Relaxed structures: Ga3PAsSb

In Ga3PAsSb, one Sb atom in 4 was replaced by Si, Te or Bi. All runs used one cell of 24 atoms, in which the atoms and the lattice relaxed.

Si substituting for Sb in Ga3PAsSb (P3m1), 1 in 4, relaxed in PBEsol (VASP):
{"group": "P3m1", "cell": {"a": 8.003, "c": 9.955}, "sites": [["As", "1b", "1/3", "2/3", 0.7392], ["As", "3d", 0.3314, 0.1657, 0.7443], ["Ga", "1a", 0, 0, 0.3349], ["Ga", "1b", "1/3", "2/3", 0.9836], ["Ga", "1c", "2/3", "1/3", 0.6646], ["Ga", "3d", 0.0012, 0.5006, 0.3534], ["Ga", "3d", 0.1656, 0.3311, 0.6576], ["Ga", "3d", 0.306, 0.153, 0.9882], ["P", "1c", "2/3", "1/3", 0.4269], ["P", "3d", 0.165, 0.33, 0.4212], ["Sb", "3d", 0.5033, 0.0066, 0.0882], ["Si", "1a", 0, 0, 0.0918]]}

Te substituting for Sb in Ga3PAsSb (P3m1), 1 in 4, relaxed in PBEsol (VASP):
{"group": "P3m1", "cell": {"a": 8.159, "c": 9.976}, "sites": [["As", "1b", "1/3", "2/3", 0.7359], ["As", "3d", 0.3318, 0.1659, 0.7377], ["Ga", "1a", 0, 0, 0.3677], ["Ga", "1b", "1/3", "2/3", 0.9801], ["Ga", "1c", "2/3", "1/3", 0.6607], ["Ga", "3d", 0.1668, 0.3336, 0.6581], ["Ga", "3d", 0.3448, 0.1724, 0.982], ["Ga", "3d", 0.5006, 0.0012, 0.3579], ["P", "1c", "2/3", "1/3", 0.424], ["P", "3d", 0.1674, 0.3348, 0.4213], ["Sb", "3d", 0.0049, 0.5024, 0.0908], ["Te", "1a", 0, 0, 0.0883]]}

Bi substituting for Sb in Ga3PAsSb (P3m1), 1 in 4, relaxed in PBEsol (VASP):
{"group": "P3m1", "cell": {"a": 8.136, "c": 10.001}, "sites": [["As", "1b", "1/3", "2/3", 0.7421], ["As", "3d", 0.3343, 0.1672, 0.7387], ["Bi", "1a", 0, 0, 0.0895], ["Ga", "1a", 0, 0, 0.3596], ["Ga", "1b", "1/3", "2/3", 0.9858], ["Ga", "1c", "2/3", "1/3", 0.658], ["Ga", "3d", 0.1673, 0.3345, 0.6613], ["Ga", "3d", 0.3386, 0.1693, 0.9823], ["Ga", "3d", 0.5001, 0.0002, 0.3529], ["P", "1c", "2/3", "1/3", 0.4219], ["P", "3d", 0.1673, 0.3346, 0.4247], ["Sb", "3d", 0, 0.5, 0.0878]]}
